Relaxed structures: Pb2CdSnS4

The Sn and Pb atoms of Pb2CdSnS4 were arranged in different patterns on the sites that they share. All patterns used one cell of 16 atoms with 6 of these sites, and the atoms and the lattice relaxed.

Pb2CdSnS4 (P4/mmm), relaxed in r2SCAN (VASP):
{"group": "P4/mmm", "cell": {"a": 4.135, "c": 11.579}, "sites": [["Cd", "1b", 0, 0, 0.5], ["Pb", "2h", 0.5, 0.5, 0.2574], ["S", "1c", 0.5, 0.5, 0], ["S", "1d", 0.5, 0.5, 0.5], ["S", "2g", 0, 0, 0.2652], ["Sn", "1a", 0, 0, 0]]}

Pb2CdSnS4 (P4/mmm), relaxed in PBEsol (VASP):
{"group": "P4/mmm", "cell": {"a": 4.087, "c": 11.44}, "sites": [["Cd", "1b", 0, 0, 0.5], ["Pb", "2h", 0.5, 0.5, 0.2561], ["S", "1c", 0.5, 0.5, 0], ["S", "1d", 0.5, 0.5, 0.5], ["S", "2g", 0, 0, 0.2633], ["Sn", "1a", 0, 0, 0]]}

Pb2CdSnS4 (I4/mmm), unstable to distortion according to a learned potential, relaxed in PBEsol (VASP):
{"group": "I4/mmm", "cell": {"a": 5.784, "c": 22.792}, "sites": [["Cd", "4d", 0, 0.5, 0.25], ["Pb", "4c", 0, 0.5, 0], ["Pb", "4e", 0, 0, 0.1293], ["S", "2a", 0, 0, 0], ["S", "2b", 0, 0, 0.5], ["S", "4e", 0, 0, 0.2526], ["S", "8g", 0, 0.5, 0.1334], ["Sn", "4e", 0, 0, 0.3707]]}

Pb2CdSnS4 (Imm2), unstable to distortion according to a learned potential, relaxed in PBEsol (VASP):
{"group": "Imm2", "cell": {"a": 5.78, "b": 5.78, "c": 22.84}, "sites": [["Cd", "2a", 0, 0, 0.2495], ["Cd", "2a", 0, 0, 0.751], ["Pb", "2a", 0, 0, 0.4993], ["Pb", "2b", 0, 0.5, 0.1292], ["Pb", "2b", 0, 0.5, 0.6272], ["Pb", "2b", 0, 0.5, 0.8716], ["S", "2a", 0, 0, 0.133], ["S", "2a", 0, 0, 0.3671], ["S", "2a", 0, 0, 0.6345], ["S", "2a", 0, 0, 0.8699], ["S", "2b", 0, 0.5, 0.0005], ["S", "2b", 0, 0.5, 0.2526], ["S", "2b", 0, 0.5, 0.4965], ["S", "2b", 0, 0.5, 0.7497], ["Sn", "2a", 0, 0, 0.9982], ["Sn", "2b", 0, 0.5, 0.3703]]}
